Crystal record: Fe3RhCo2 (Pmma)

The starting structure is that of CoFe (Pm-3m), with 1/3 of the Co replaced by Rh in one ordered arrangement.

PBE: plane-wave DFT (VASP), gave the structure
MACE-MPA-0: machine-learned potential, relaxed for itself
LDA: plane-wave DFT (Quantum ESPRESSO), at the PBE geometry

Computing times, on virtual CPUs of a shared server
Method | k-points | One run
PBE (VASP) | 5×11×4 | not given
LDA (Quantum ESPRESSO) | 5×11×4 | 4.9 min on 16 CPUs
MACE-MPA-0 | n/a | under 1 s on 1 CPU
One run is the wall time to compute the 12-atom cell from scratch, at fixed geometry with those k-points, plus any analysis of its bands, orbitals and charges, which differs between methods.

The density of states is a broadened average over interpolated bands, and can be 20% or more from the value at the Fermi level itself. The spins were started parallel, and another order may lie lower. The k-mesh alone can make changes of about 3% in the density of states, so its trend here is hardly resolved.

The crystal is orthorhombic (Pmma). Its primitive cell in POSCAR format:
Fe3RhCo2
1.0
0 5.8047 0
0 0 2.8949
8.7263 0 0
Fe Co Rh
6 4 2
Direct
0.9859 0 0.8413
0.0141 0 0.1587
0 0 0.5
0.5141 0 0.8413
0.4859 0 0.1587
0.5 0 0.5
0.25 0.5 0.9957
0.25 0.5 0.3329
0.75 0.5 0.0043
0.75 0.5 0.6671
0.25 0.5 0.6731
0.75 0.5 0.3269

Property | Method and value
Formation energy (eV/atom) | PBE gives −0.036, MACE-MPA-0 gives −0.037
Spin moment per atom (μB) | PBE gives 2.19, LDA gives 2.19
Volume per atom (Å³) | PBE gives 12.22, MACE-MPA-0 gives 12.39
Bulk modulus (GPa) | MACE-MPA-0 gives 207
Density of states within 0.4 eV of E_F (states/eV per atom) | PBE gives 0.82, LDA gives 0.90

It has no band gap in PBE, and the states at the Fermi level are mainly Fe d.

At 0 K, MACE-MPA-0 finds no imaginary vibration in a supercell of 24 atoms.